Relaxed structures: Al2Si2O7

Films of Al2Si2O7 with (010) faces were cut to different thicknesses. Each has the bulk's composition, and bare surfaces. Indices refer to the conventional cell of the ordered crystal (P21/c). The in-plane lattice was held at the bulk's, and all atoms relaxed.

Al2Si2O7 (P21/c), relaxed in HSE06:
{"group": "P2_1/c", "cell": {"a": 4.74, "b": 9.298, "c": 5.361, "beta": 103.83}, "sites": [["Al", "4e", 0.1562, 0.188, 0.8448], ["O", "2d", 0.5, 0, 0.5], ["O", "4e", 0.0872, 0.7047, 0.0025], ["O", "4e", 0.2009, 0.0016, 0.8436], ["O", "4e", 0.3947, 0.2097, 0.182], ["Si", "4e", 0.3458, 0.6, 0.1715]]}

The (010) surface of Al2Si2O7 (P21/c), 4.7 Å film, relaxed in HSE06:
11
Lattice="5.3597 -0.0048 0 -1.1224 4.6011 0 0 0 16.9365" pbc="T T F"
O 3.894 2.823 6.63
O 1.963 0.552 6.669
Al -0.613 4.266 7.249
Si 3.056 1.597 7.331
O 4.396 0.677 7.933
O 2.119 2.298 8.468
O -0.159 3.919 9.004
Si 1.181 2.999 9.605
Al 4.85 0.331 9.687
O 0.343 1.773 10.306
O 2.274 4.044 10.268

The (010) surface of Al2Si2O7 (P21/c), 4.7 Å film, relaxed in PBEsol:
11
Lattice="5.3555 0.0001 0 -1.1174 4.6146 0 0 0 16.9365" pbc="T T F"
O 3.898 2.835 6.613
O 1.965 0.551 6.652
Al -0.606 4.275 7.244
Si 3.056 1.605 7.322
O 4.397 0.68 7.929
O 2.119 2.307 8.468
O -0.159 3.934 9.007
Si 1.182 3.01 9.614
Al 4.844 0.339 9.693
O 0.34 1.78 10.324
O 2.273 4.063 10.285

The (010) surface of Al2Si2O7 (P21/c), 4.7 Å film, relaxed in r2SCAN:
11
Lattice="5.3453 -0.0042 0 -1.119 4.6035 0 0 0 16.9365" pbc="T T F"
O 3.885 2.825 6.624
O 1.96 0.55 6.663
Al -0.611 4.267 7.246
Si 3.049 1.598 7.329
O 4.386 0.678 7.933
O 2.113 2.3 8.468
O -0.159 3.921 9.003
Si 1.177 3.001 9.608
Al 4.837 0.333 9.691
O 0.341 1.774 10.313
O 2.267 4.049 10.273

The (010) surface of Al2Si2O7 (P21/c), 9.3 Å film, relaxed in HSE06:
22
Lattice="5.3597 -0.0048 0 -1.1224 4.6011 0 0 0 21.5926" pbc="T T F"
O 3.86 2.819 6.565
O 1.901 0.701 6.847
Al -0.658 4.253 7.31
Si 3.133 1.627 7.41
O 4.396 0.665 8.165
O 2.525 2.403 8.709
O -0.024 3.451 8.681
Si 1.224 2.926 9.472
Al 4.47 0.615 10.113
O 0.705 1.658 10.373
O 1.772 4.162 10.398
O 3.385 1.656 11.22
O -0.908 4.164 11.194
Al 1.79 0.617 11.48
Si 3.904 2.924 12.12
O -0.155 2.405 12.884
O 2.656 3.449 12.912
O 1.716 0.667 13.428
Si 0.453 1.63 14.183
Al 2.022 4.25 14.283
O 4.581 0.699 14.745
O 1.18 2.821 15.027

The (010) surface of Al2Si2O7 (P21/c), 9.3 Å film, relaxed in PBEsol:
22
Lattice="5.3555 0.0001 0 -1.1174 4.6146 0 0 0 21.5926" pbc="T T F"
O 3.86 2.832 6.537
O 1.896 0.704 6.832
Al -0.657 4.265 7.297
Si 3.132 1.638 7.394
O 4.399 0.669 8.149
O 2.54 2.419 8.708
O -0.042 3.458 8.684
Si 1.224 2.937 9.47
Al 4.472 0.619 10.101
O 0.704 1.662 10.376
O 1.782 4.177 10.398
O 3.382 1.662 11.217
O -0.896 4.177 11.195
Al 1.794 0.619 11.492
Si 3.902 2.937 12.122
O -0.138 2.419 12.885
O 2.636 3.458 12.908
O 1.721 0.669 13.443
Si 0.454 1.638 14.199
Al 2.021 4.265 14.296
O 4.574 0.704 14.76
O 1.182 2.832 15.056

The (010) surface of Al2Si2O7 (P21/c), 9.3 Å film, relaxed in r2SCAN:
22
Lattice="5.3453 -0.0042 0 -1.119 4.6035 0 0 0 21.5926" pbc="T T F"
O 3.851 2.82 6.555
O 1.895 0.7 6.843
Al -0.658 4.255 7.304
Si 3.126 1.629 7.404
O 4.387 0.665 8.16
O 2.522 2.407 8.705
O -0.033 3.453 8.683
Si 1.22 2.929 9.471
Al 4.461 0.615 10.11
O 0.704 1.66 10.374
O 1.77 4.163 10.396
O 3.377 1.658 11.219
O -0.902 4.166 11.197
Al 1.788 0.617 11.483
Si 3.892 2.926 12.122
O -0.15 2.409 12.887
O 2.64 3.45 12.91
O 1.715 0.667 13.433
Si 0.453 1.631 14.189
Al 2.014 4.253 14.289
O 4.568 0.698 14.75
O 1.178 2.822 15.038

The (010) surface of Al2Si2O7 (P21/c), 14.0 Å film, relaxed in HSE06:
33
Lattice="5.3597 -0.0048 0 -1.1224 4.6011 0 0 0 26.2486" pbc="T T F"
O 3.748 2.905 6.568
O 1.775 0.774 6.825
Al -0.796 4.352 7.31
Si 2.995 1.714 7.395
O 4.251 0.766 8.167
O 2.336 2.51 8.651
O -0.186 3.612 8.732
Si 1.072 3.024 9.465
Al 4.352 0.697 10.135
O 0.557 1.74 10.35
O 1.669 4.224 10.42
O 3.242 1.815 11.144
O 4.313 4.22 11.258
Al 1.679 0.714 11.397
Si 3.705 3.002 12.188
O 1.645 0.965 13.116
O -0.561 2.301 13.124
O 2.592 3.631 13.133
Si 0.532 1.595 14.061
Al 2.558 3.882 14.851
O -0.076 0.377 14.991
O 0.996 2.781 15.104
O 2.568 0.372 15.829
O 3.68 2.857 15.899
Al -0.115 3.899 16.113
Si 3.165 1.572 16.784
O 4.423 0.984 17.517
O 1.901 2.086 17.597
O -0.014 3.831 18.082
Al 5.033 0.245 18.938
Si 1.242 2.882 18.853
O 2.463 3.822 19.424
O 0.489 1.692 19.681

The (010) surface of Al2Si2O7 (P21/c), 14.0 Å film, relaxed in PBEsol:
33
Lattice="5.3555 0.0001 0 -1.1174 4.6146 0 0 0 26.2486" pbc="T T F"
O 3.757 2.921 6.537
O 1.774 0.777 6.806
Al -0.794 4.37 7.296
Si 2.994 1.73 7.375
O 4.254 0.778 8.151
O 2.339 2.542 8.632
O -0.212 3.636 8.746
Si 1.069 3.042 9.461
Al 4.361 0.699 10.119
O 0.56 1.748 10.35
O 1.686 4.239 10.42
O 3.24 1.829 11.124
O -1.027 4.244 11.262
Al 1.689 0.72 11.405
Si 3.7 3.016 12.182
O 1.676 0.969 13.134
O -0.559 2.307 13.124
O 2.563 3.645 13.115
Si 0.538 1.598 14.067
Al 2.549 3.895 14.844
O -0.09 0.371 14.986
O 0.999 2.786 15.125
O 2.553 0.376 15.828
O 3.678 2.867 15.899
Al -0.122 3.915 16.129
Si 3.17 1.572 16.787
O 4.45 0.978 17.503
O 1.9 2.073 17.617
O -0.016 3.837 18.098
Si 1.244 2.884 18.874
Al 5.032 0.245 18.952
O 2.464 3.838 19.443
O 0.482 1.694 19.711

The (010) surface of Al2Si2O7 (P21/c), 14.0 Å film, relaxed in r2SCAN:
33
Lattice="5.3453 -0.0042 0 -1.119 4.6035 0 0 0 26.2486" pbc="T T F"
O 3.744 2.907 6.558
O 1.772 0.772 6.821
Al -0.793 4.355 7.307
Si 2.99 1.718 7.39
O 4.244 0.769 8.164
O 2.331 2.52 8.643
O -0.197 3.617 8.739
Si 1.069 3.029 9.465
Al 4.347 0.697 10.132
O 0.56 1.744 10.353
O 1.672 4.226 10.419
O 3.235 1.821 11.138
O 4.311 4.225 11.263
Al 1.683 0.715 11.403
Si 3.694 3.006 12.186
O 1.655 0.965 13.125
O -0.559 2.302 13.124
O 2.571 3.634 13.123
Si 0.532 1.594 14.063
Al 2.543 3.885 14.846
O -0.084 0.374 14.985
O 0.992 2.778 15.111
O 2.554 0.373 15.829
O 3.666 2.856 15.896
Al -0.121 3.902 16.117
Si 3.157 1.57 16.783
O 4.423 0.983 17.509
O 1.896 2.08 17.606
O -0.018 3.83 18.084
Al 5.02 0.244 18.942
Si 1.236 2.881 18.859
O 2.454 3.828 19.427
O 0.482 1.692 19.69
